Relaxed structures: Cd6HgS4Se3

In Cd6HgS4Se3, one Cd atom in 18 (site 4 of 6) was replaced by Zn or In. All runs used one cell of 42 atoms, in which the atoms and the lattice relaxed.

Zn substituting for Cd (site 4 of 6) in Cd6HgS4Se3 (R3m), 1 in 18, relaxed in r2SCAN:
42
Lattice="-6.3343 3.657 -0.0001 -6.3343 -3.6571 -0.0001 2.1117 1.2192 24.1237" pbc="T T T"
Cd -8.448 0.001 0.098
Cd -4.223 -0.002 0.098
Cd 0.002 0.001 0.083
S -4.225 -2.439 0.885
S -6.334 1.221 0.877
S -2.109 1.218 0.877
Hg -6.334 1.222 3.445
Hg -2.109 1.218 3.445
Hg -4.225 -2.44 3.459
S -6.337 -1.216 4.288
S -2.11 -1.218 4.288
S -4.221 2.434 4.288
Cd -6.343 -1.214 6.828
Cd -2.103 -1.214 6.828
Cd -4.222 2.428 6.828
Se -8.456 0.006 7.801
Se -4.223 -0.012 7.801
Se 0.01 0.006 7.8
Cd -8.468 0.013 10.456
Cd -4.223 -0.026 10.456
Cd 0.023 0.013 10.455
S -6.334 1.219 11.194
S -2.111 1.219 11.194
S -4.223 -2.438 11.358
Zn -4.223 -2.438 13.703
Cd -6.334 1.219 13.733
Cd -2.111 1.219 13.733
Se -6.216 -1.287 14.584
Se -2.23 -1.287 14.584
Se -4.223 2.575 14.584
Cd -6.313 -1.231 17.24
Cd -2.132 -1.231 17.24
Cd -4.223 2.463 17.24
S -8.427 -0.01 18.04
S -4.223 0.021 18.04
S -0.018 -0.01 18.04
Cd -8.44 -0.003 20.583
Cd -4.223 0.007 20.583
Cd -0.005 -0.003 20.583
Se -4.222 -2.438 21.548
Se -6.334 1.219 21.565
Se -2.111 1.219 21.565

Zn substituting for Cd (site 4 of 6) in Cd6HgS4Se3 (R3m), 1 in 18, relaxed in PBEsol:
42
Lattice="-6.2786 3.6249 -0.0001 -6.2786 -3.625 -0.0001 2.0932 1.2085 23.9199" pbc="T T T"
Cd -8.373 0.001 0.099
Cd -4.186 -0.002 0.099
Cd 0.002 0.001 0.085
S -4.188 -2.418 0.88
S -6.279 1.211 0.872
S -2.091 1.207 0.872
Hg -4.188 -2.418 3.431
Hg -6.278 1.211 3.419
Hg -2.091 1.207 3.419
S -6.281 -1.205 4.249
S -2.092 -1.208 4.249
S -4.185 2.413 4.249
Cd -6.286 -1.203 6.765
Cd -2.085 -1.204 6.765
Cd -4.185 2.408 6.765
Se -8.381 0.006 7.735
Se -4.186 -0.011 7.735
Se 0.01 0.006 7.734
Cd -8.393 0.013 10.367
Cd -4.186 -0.025 10.367
Cd 0.022 0.013 10.367
S -6.278 1.208 11.098
S -2.093 1.208 11.098
S -4.186 -2.417 11.255
Zn -4.186 -2.417 13.584
Cd -6.279 1.208 13.614
Cd -2.093 1.208 13.614
Se -6.164 -1.274 14.464
Se -2.207 -1.274 14.465
Se -4.186 2.549 14.464
Cd -6.259 -1.219 17.098
Cd -2.112 -1.219 17.099
Cd -4.185 2.44 17.098
S -8.354 -0.01 17.888
S -4.185 0.02 17.888
S -0.017 -0.01 17.888
Cd -8.366 -0.003 20.406
Cd -4.186 0.006 20.406
Cd -0.005 -0.003 20.406
Se -4.185 -2.416 21.368
Se -6.279 1.209 21.385
Se -2.093 1.208 21.385

In substituting for Cd (site 4 of 6) in Cd6HgS4Se3 (R3m), 1 in 18, relaxed in r2SCAN:
42
Lattice="-6.3803 3.6823 -0.0004 -6.3815 -3.6843 -0.0007 2.1292 1.2293 24.2633" pbc="T T T"
Cd -8.51 -0.001 0.131
Cd -4.255 -0.002 0.132
Cd 0 0 0.129
S -4.256 -2.457 0.875
S -6.382 1.227 0.87
S -2.127 1.227 0.87
Hg -4.253 -2.456 3.468
Hg -6.379 1.228 3.46
Hg -2.125 1.228 3.461
S -6.382 -1.227 4.264
S -2.126 -1.227 4.264
S -4.253 2.454 4.264
Cd -6.388 -1.224 6.789
Cd -2.119 -1.223 6.789
Cd -4.253 2.447 6.789
Se -8.515 0.003 7.772
Se -4.254 -0.01 7.772
Se 0.008 0.005 7.772
Cd -8.488 -0.013 10.399
Cd -4.254 0.022 10.399
Cd -0.019 -0.011 10.399
S -6.381 1.227 11.224
S -2.127 1.227 11.224
S -4.255 -2.456 11.272
Cd -6.379 1.228 13.737
Cd -2.125 1.229 13.737
In -4.252 -2.455 13.787
Se -6.368 -1.235 14.762
Se -2.137 -1.234 14.763
Se -4.252 2.47 14.762
Cd -6.373 -1.231 17.501
Cd -2.13 -1.23 17.502
Cd -4.251 2.463 17.502
S -8.502 -0.003 18.201
S -4.252 0.005 18.201
S -0.002 -0.001 18.201
Cd -8.505 -0.001 20.782
Cd -4.252 0.002 20.783
Cd 0.001 0 20.783
Se -4.253 -2.455 21.705
Se -6.38 1.228 21.71
Se -2.125 1.228 21.71

In substituting for Cd (site 4 of 6) in Cd6HgS4Se3 (R3m), 1 in 18, relaxed in PBEsol:
42
Lattice="-6.3216 3.6485 -0.0003 -6.3227 -3.6504 -0.0006 2.1092 1.2177 24.0657" pbc="T T T"
Cd -8.431 -0.001 0.131
Cd -4.215 -0.002 0.131
Cd 0.001 0 0.128
S -4.216 -2.434 0.873
S -6.323 1.216 0.868
S -2.107 1.215 0.869
Hg -4.214 -2.433 3.44
Hg -6.32 1.217 3.432
Hg -2.105 1.217 3.433
S -6.323 -1.216 4.228
S -2.106 -1.216 4.229
S -4.213 2.431 4.229
Cd -6.329 -1.212 6.733
Cd -2.098 -1.211 6.733
Cd -4.213 2.424 6.733
Se -8.437 0.004 7.708
Se -4.214 -0.009 7.709
Se 0.009 0.005 7.709
Cd -8.411 -0.012 10.316
Cd -4.215 0.021 10.316
Cd -0.018 -0.01 10.316
S -6.322 1.216 11.126
S -2.107 1.216 11.126
S -4.215 -2.434 11.165
Cd -6.32 1.216 13.617
Cd -2.106 1.217 13.618
In -4.213 -2.432 13.673
Se -6.32 -1.218 14.648
Se -2.107 -1.217 14.649
Se -4.213 2.435 14.649
Cd -6.315 -1.22 17.357
Cd -2.112 -1.22 17.358
Cd -4.213 2.44 17.358
S -8.425 -0.003 18.056
S -4.214 0.005 18.056
S -0.003 -0.002 18.056
Cd -8.428 -0.002 20.61
Cd -4.214 0.001 20.61
Cd 0 0 20.61
Se -4.215 -2.433 21.534
Se -6.322 1.216 21.538
Se -2.107 1.216 21.539
